Relaxed structures: CrIr3

A uniaxial stress strained CrIr3 along [111]. Positive strain is tensile. The atoms and the rest of the lattice relaxed, so that the only stress is the imposed one.

CrIr3 (Pm-3m), spin-polarized, relaxed in r2SCAN (our DFT code):
{"group": "Pm-3m", "cell": {"a": 3.806}, "sites": [["Cr", "1a", 0, 0, 0], ["Ir", "3c", 0, 0.5, 0.5]]}

CrIr3 (Pm-3m), spin-polarized, relaxed in LDA (VASP):
{"group": "Pm-3m", "cell": {"a": 3.762}, "sites": [["Cr", "1a", 0, 0, 0], ["Ir", "3c", 0, 0.5, 0.5]]}

CrIr3 (Pm-3m), spin-polarized, relaxed in TPSS (VASP):
{"group": "Pm-3m", "cell": {"a": 3.802}, "sites": [["Cr", "1a", 0, 0, 0], ["Ir", "3c", 0, 0.5, 0.5]]}

CrIr3 (Pm-3m), -0.75% uniaxial strain along [111], spin-polarized, relaxed in r2SCAN (our DFT code):
{"group": "R-3m", "cell": {"a": 5.389, "c": 6.543}, "sites": [["Cr", "3a", 0, 0, 0], ["Ir", "9e", 0, 0.5, 0]]}

CrIr3 (Pm-3m), -0.75% uniaxial strain along [111], spin-polarized, relaxed in PBEsol (Quantum ESPRESSO):
{"group": "R-3m", "cell": {"a": 5.349, "c": 6.493}, "sites": [["Cr", "3a", 0, 0, 0], ["Ir", "9e", 0, 0.5, 0]]}

CrIr3 (Pm-3m), -0.75% uniaxial strain along [111], spin-polarized, relaxed in LDA (VASP):
{"group": "R-3m", "cell": {"a": 5.328, "c": 6.467}, "sites": [["Cr", "3a", 0, 0, 0], ["Ir", "9e", 0, 0.5, 0]]}

CrIr3 (Pm-3m), -0.75% uniaxial strain along [111], spin-polarized, relaxed in OFR2 (VASP):
{"group": "R-3m", "cell": {"a": 5.363, "c": 6.51}, "sites": [["Cr", "3a", 0, 0, 0], ["Ir", "9e", 0, 0.5, 0]]}

CrIr3 (Pm-3m), -0.75% uniaxial strain along [111], spin-polarized, relaxed in TPSS (VASP):
{"group": "R-3m", "cell": {"a": 5.384, "c": 6.536}, "sites": [["Cr", "3a", 0, 0, 0], ["Ir", "9e", 0, 0.5, 0]]}

CrIr3 (Pm-3m), +0.75% uniaxial strain along [111], spin-polarized, relaxed in r2SCAN (our DFT code):
{"group": "R-3m", "cell": {"a": 5.376, "c": 6.641}, "sites": [["Cr", "3a", 0, 0, 0], ["Ir", "9e", 0, 0.5, 0]]}

CrIr3 (Pm-3m), +0.75% uniaxial strain along [111], spin-polarized, relaxed in PBEsol (Quantum ESPRESSO):
{"group": "R-3m", "cell": {"a": 5.335, "c": 6.592}, "sites": [["Cr", "3a", 0, 0, 0], ["Ir", "9e", 0, 0.5, 0]]}

CrIr3 (Pm-3m), +0.75% uniaxial strain along [111], spin-polarized, relaxed in LDA (VASP):
{"group": "R-3m", "cell": {"a": 5.313, "c": 6.565}, "sites": [["Cr", "3a", 0, 0, 0], ["Ir", "9e", 0, 0.5, 0]]}

CrIr3 (Pm-3m), +0.75% uniaxial strain along [111], spin-polarized, relaxed in OFR2 (VASP):
{"group": "R-3m", "cell": {"a": 5.349, "c": 6.609}, "sites": [["Cr", "3a", 0, 0, 0], ["Ir", "9e", 0, 0.5, 0]]}

CrIr3 (Pm-3m), +0.75% uniaxial strain along [111], spin-polarized, relaxed in TPSS (VASP):
{"group": "R-3m", "cell": {"a": 5.371, "c": 6.635}, "sites": [["Cr", "3a", 0, 0, 0], ["Ir", "9e", 0, 0.5, 0]]}

CrIr3 (Pm-3m), +1.5% uniaxial strain along [111], spin-polarized, relaxed in r2SCAN (our DFT code):
{"group": "R-3m", "cell": {"a": 5.37, "c": 6.691}, "sites": [["Cr", "3a", 0, 0, 0], ["Ir", "9e", 0, 0.5, 0]]}

CrIr3 (Pm-3m), +1.5% uniaxial strain along [111], spin-polarized, relaxed in PBEsol (Quantum ESPRESSO):
{"group": "R-3m", "cell": {"a": 5.329, "c": 6.641}, "sites": [["Cr", "3a", 0, 0, 0], ["Ir", "9e", 0, 0.5, 0]]}

CrIr3 (Pm-3m), +1.5% uniaxial strain along [111], spin-polarized, relaxed in LDA (VASP):
{"group": "R-3m", "cell": {"a": 5.307, "c": 6.614}, "sites": [["Cr", "3a", 0, 0, 0], ["Ir", "9e", 0, 0.5, 0]]}

CrIr3 (Pm-3m), +1.5% uniaxial strain along [111], spin-polarized, relaxed in OFR2 (VASP):
{"group": "R-3m", "cell": {"a": 5.343, "c": 6.658}, "sites": [["Cr", "3a", 0, 0, 0], ["Ir", "9e", 0, 0.5, 0]]}

CrIr3 (Pm-3m), +1.5% uniaxial strain along [111], spin-polarized, relaxed in TPSS (VASP):
{"group": "R-3m", "cell": {"a": 5.365, "c": 6.684}, "sites": [["Cr", "3a", 0, 0, 0], ["Ir", "9e", 0, 0.5, 0]]}

CrIr3 (Pm-3m), +1.5% uniaxial strain along [111], other dimensions held, spin-polarized, relaxed in r2SCAN (our DFT code):
{"group": "R-3m", "cell": {"a": 5.382, "c": 6.691}, "sites": [["Cr", "3a", 0, 0, 0], ["Ir", "9e", 0, 0.5, 0]]}

CrIr3 (Pm-3m), +1.5% uniaxial strain along [111], other dimensions held, spin-polarized, relaxed in PBEsol (Quantum ESPRESSO):
{"group": "R-3m", "cell": {"a": 5.342, "c": 6.641}, "sites": [["Cr", "3a", 0, 0, 0], ["Ir", "9e", 0, 0.5, 0]]}

CrIr3 (Pm-3m), +1.5% uniaxial strain along [111], other dimensions held, spin-polarized, relaxed in LDA (VASP):
{"group": "R-3m", "cell": {"a": 5.32, "c": 6.614}, "sites": [["Cr", "3a", 0, 0, 0], ["Ir", "9e", 0, 0.5, 0]]}

CrIr3 (Pm-3m), +1.5% uniaxial strain along [111], other dimensions held, spin-polarized, relaxed in OFR2 (VASP):
{"group": "R-3m", "cell": {"a": 5.356, "c": 6.658}, "sites": [["Cr", "3a", 0, 0, 0], ["Ir", "9e", 0, 0.5, 0]]}

CrIr3 (Pm-3m), +1.5% uniaxial strain along [111], other dimensions held, spin-polarized, relaxed in TPSS (VASP):
{"group": "R-3m", "cell": {"a": 5.377, "c": 6.684}, "sites": [["Cr", "3a", 0, 0, 0], ["Ir", "9e", 0, 0.5, 0]]}
